Relaxed structures: MoGeO2

Biaxial strain was applied to MoGeO2 in the (010) plane. Positive strain is tensile. Indices refer to the conventional cell of the ordered crystal (C2/m). On the hexagonal axes of the simpler crystal in which O and Ge aren't told apart, (010) is of the type {11-20}. The atoms and the rest of the lattice relaxed, so that the only stress is the imposed one.

MoGeO2 (started in C2/m), relaxed in PBEsol (our DFT code) (doubtful: it relaxed to a cell whose proportions differ from the given one's by over 8%):
{"group": "R-3m", "cell": {"a": 2.79, "c": 20.8}, "sites": [["Ge", "3b", 0, 0, 0.5], ["Mo", "3a", 0, 0, 0], ["O", "6c", 0, 0, 0.3975]]}

MoGeO2 (C2/m), relaxed in HSE06 (our DFT code):
{"group": "C2/m", "cell": {"a": 4.828, "b": 2.785, "c": 7.087, "beta": 103.13}, "sites": [["Ge", "2a", 0, 0, 0], ["Mo", "2d", 0, 0.5, 0.5], ["O", "4i", 0.1022, 0, 0.3066]]}

MoGeO2 (C2/m), relaxed in LDA (CP2K):
{"group": "C2/m", "cell": {"a": 4.807, "b": 2.776, "c": 7.04, "beta": 103.16}, "sites": [["Ge", "2a", 0, 0, 0], ["Mo", "2d", 0, 0.5, 0.5], ["O", "4i", 0.1016, 0, 0.3053]]}

MoGeO2 (C2/m), -1% biaxial strain in the (010) plane, relaxed in r2SCAN (our DFT code):
{"group": "C2/m", "cell": {"a": 4.802, "b": 2.823, "c": 7.037, "beta": 103.15}, "sites": [["Ge", "2d", 0, 0.5, 0.5], ["Mo", "2a", 0, 0, 0], ["O", "4i", 0.0983, 0.5, 0.8042]]}

MoGeO2 (C2/m), -1% biaxial strain in the (010) plane, relaxed in PBEsol (our DFT code):
{"group": "C2/m", "cell": {"a": 4.783, "b": 2.811, "c": 7.047, "beta": 103.08}, "sites": [["Ge", "2d", 0, 0.5, 0.5], ["Mo", "2a", 0, 0, 0], ["O", "4i", 0.0989, 0.5, 0.806]]}

MoGeO2 (C2/m), -1% biaxial strain in the (010) plane, relaxed in HSE06 (our DFT code):
{"group": "C2/m", "cell": {"a": 4.779, "b": 2.803, "c": 7.016, "beta": 103.12}, "sites": [["Ge", "2d", 0, 0.5, 0.5], ["Mo", "2a", 0, 0, 0], ["O", "4i", 0.0995, 0.5, 0.8049]]}

MoGeO2 (C2/m), -1% biaxial strain in the (010) plane, relaxed in LDA (CP2K):
{"group": "C2/m", "cell": {"a": 4.758, "b": 2.797, "c": 6.969, "beta": 103.17}, "sites": [["Ge", "2d", 0, 0.5, 0.5], ["Mo", "2a", 0, 0, 0], ["O", "4i", 0.0982, 0.5, 0.8038]]}

MoGeO2 (C2/m), -2% biaxial strain in the (010) plane, relaxed in r2SCAN (our DFT code):
{"group": "C2/m", "cell": {"a": 4.753, "b": 2.838, "c": 6.966, "beta": 103.15}, "sites": [["Ge", "2d", 0, 0.5, 0.5], ["Mo", "2a", 0, 0, 0], ["O", "4i", 0.096, 0.5, 0.8027]]}

MoGeO2 (C2/m), -2% biaxial strain in the (010) plane, relaxed in PBEsol (our DFT code):
{"group": "C2/m", "cell": {"a": 4.735, "b": 2.826, "c": 6.976, "beta": 103.08}, "sites": [["Ge", "2d", 0, 0.5, 0.5], ["Mo", "2a", 0, 0, 0], ["O", "4i", 0.0963, 0.5, 0.8045]]}

MoGeO2 (C2/m), -2% biaxial strain in the (010) plane, relaxed in HSE06 (our DFT code):
{"group": "C2/m", "cell": {"a": 4.731, "b": 2.826, "c": 6.945, "beta": 103.12}, "sites": [["Ge", "2d", 0, 0.5, 0.5], ["Mo", "2a", 0, 0, 0], ["O", "4i", 0.0957, 0.5, 0.8035]]}

MoGeO2 (C2/m), -2% biaxial strain in the (010) plane, relaxed in LDA (CP2K):
{"group": "C2/m", "cell": {"a": 4.71, "b": 2.812, "c": 6.899, "beta": 103.17}, "sites": [["Ge", "2d", 0, 0.5, 0.5], ["Mo", "2a", 0, 0, 0], ["O", "4i", 0.0957, 0.5, 0.8024]]}

MoGeO2 (C2/m), -3% biaxial strain in the (010) plane, relaxed in r2SCAN (our DFT code):
{"group": "C2/m", "cell": {"a": 4.705, "b": 2.853, "c": 6.895, "beta": 103.15}, "sites": [["Ge", "2d", 0, 0.5, 0.5], ["Mo", "2a", 0, 0, 0], ["O", "4i", 0.0933, 0.5, 0.8013]]}

MoGeO2 (C2/m), -3% biaxial strain in the (010) plane, relaxed in PBEsol (our DFT code):
{"group": "C2/m", "cell": {"a": 4.686, "b": 2.842, "c": 6.905, "beta": 103.08}, "sites": [["Ge", "2d", 0, 0.5, 0.5], ["Mo", "2a", 0, 0, 0], ["O", "4i", 0.0937, 0.5, 0.8031]]}

MoGeO2 (C2/m), -3% biaxial strain in the (010) plane, relaxed in HSE06 (our DFT code):
{"group": "C2/m", "cell": {"a": 4.683, "b": 2.857, "c": 6.874, "beta": 103.12}, "sites": [["Ge", "2d", 0, 0.5, 0.5], ["Mo", "2a", 0, 0, 0], ["O", "4i", 0.0912, 0.5, 0.8025]]}

MoGeO2 (C2/m), -3% biaxial strain in the (010) plane, relaxed in LDA (CP2K):
{"group": "C2/m", "cell": {"a": 4.662, "b": 2.83, "c": 6.828, "beta": 103.17}, "sites": [["Ge", "2d", 0, 0.5, 0.5], ["Mo", "2a", 0, 0, 0], ["O", "4i", 0.0929, 0.5, 0.8011]]}

MoGeO2 (C2/m), -3% biaxial strain in the (010) plane, other dimensions held, relaxed in r2SCAN (our DFT code):
{"group": "C2/m", "cell": {"a": 4.705, "b": 2.803, "c": 6.895, "beta": 103.15}, "sites": [["Ge", "2d", 0, 0.5, 0.5], ["Mo", "2a", 0, 0, 0], ["O", "4i", 0.0952, 0.5, 0.7996]]}

MoGeO2 (C2/m), -3% biaxial strain in the (010) plane, other dimensions held, relaxed in PBEsol (our DFT code):
{"group": "C2/m", "cell": {"a": 4.686, "b": 2.791, "c": 6.905, "beta": 103.08}, "sites": [["Ge", "2d", 0, 0.5, 0.5], ["Mo", "2a", 0, 0, 0], ["O", "4i", 0.0958, 0.5, 0.8016]]}

MoGeO2 (C2/m), -3% biaxial strain in the (010) plane, other dimensions held, relaxed in HSE06 (our DFT code):
{"group": "C2/m", "cell": {"a": 4.683, "b": 2.785, "c": 6.874, "beta": 103.12}, "sites": [["Ge", "2d", 0, 0.5, 0.5], ["Mo", "2a", 0, 0, 0], ["O", "4i", 0.0957, 0.5, 0.8004]]}

MoGeO2 (C2/m), -3% biaxial strain in the (010) plane, other dimensions held, relaxed in LDA (CP2K):
{"group": "C2/m", "cell": {"a": 4.662, "b": 2.776, "c": 6.828, "beta": 103.17}, "sites": [["Ge", "2d", 0, 0.5, 0.5], ["Mo", "2a", 0, 0, 0], ["O", "4i", 0.0951, 0.5, 0.7993]]}
